Crystal record: MnTe3 (P21/m)

MnTe3 was built from TiTe3 (P21/m) by replacing Ti by Mn.

Structure relaxed by rev-vdW-DF2 in the program VASP. Also run on that structure: the hybrid HSE06 (VASP), r2SCAN+SOC (VASP) and MS1 (VASP).

Computing times, on virtual CPUs of a shared Intel Xeon server
Method | k-points | One run
rev-vdW-DF2 (VASP) | 7×10×4 | not given
r2SCAN+SOC (VASP) | 7×10×4 | not given
MS1 (VASP) | 7×10×4 | not given
HSE06 (VASP) | 6×8×4 | not given
PBEsol+DMFT (w2dynamics) | 10×6×4 | 9.2 min on 8 CPUs
One run is the wall time to compute the 8-atom cell from scratch, at fixed geometry with those k-points, plus any analysis of its bands, orbitals and charges, which differs between methods. HSE06 (VASP) takes its exact exchange from every second k-point along each axis. DMFT's k-points and times are for primitive cells, which can have fewer atoms, and one run covers its bands and all the iterations of its loop.

The cell's proportions changed by 24% as it relaxed. The formation energy's elemental references include antiferromagnetic fcc Mn. HSE06 tends to make a metal's bands too wide and its moments too large, so a GGA is often nearer to measurement. MS1 is a meta-GGA “made simple”, with one fitted parameter. The density of states is a broadened average over interpolated bands, and can be 20% or more from the value at the Fermi level itself. The spins were started parallel, and another order may lie lower.

{"space_group": "P21/m (No. 11)", "abc_angstrom": [6.273, 3.622, 9.649], "angles": [90, 108.85, 90], "sites": [["Mn", "2e", 0.058, 0.75, 0.3186], ["Te", "2e", 0.2673, 0.25, 0.1897], ["Te", "2e", 0.7738, 0.25, 0.1445], ["Te", "2e", 0.24, 0.25, 0.5315]]}

Method | Formation energy (eV/atom) | Spin moment per atom (μB) | Volume per atom (Å³) | Density of states at E_F (states/eV per atom)
rev-vdW-DF2 | −0.033 | 0.56 | 25.93 | 0.55
HSE06 | n/a | 0.68 | n/a | 0.37
r2SCAN+SOC | n/a | 0.66 | n/a | 0.49
MS1 | n/a | 0.64 | n/a | 0.48

It has no band gap in rev-vdW-DF2, and the states at the Fermi level are mainly Mn d and Te p. It has none in HSE06 either. r2SCAN+rVV10 in the program VASP has no result, as its relaxation didn't settle in 14 steps. Dynamical mean-field theory (PBEsol+DMFT in w2dynamics; U = 6 eV and J = 0.76 eV on Mn d; a static U of 2 eV on Te p) describes the paramagnet at 600 K. Such results depend on U and J, and some true Mott insulators stay metals. The paramagnet is a bad metal, in which d electrons of Mn scatter too strongly to form quasiparticles, so it has no mass enhancement. It has unscreened d moments of up to 2.8 μB.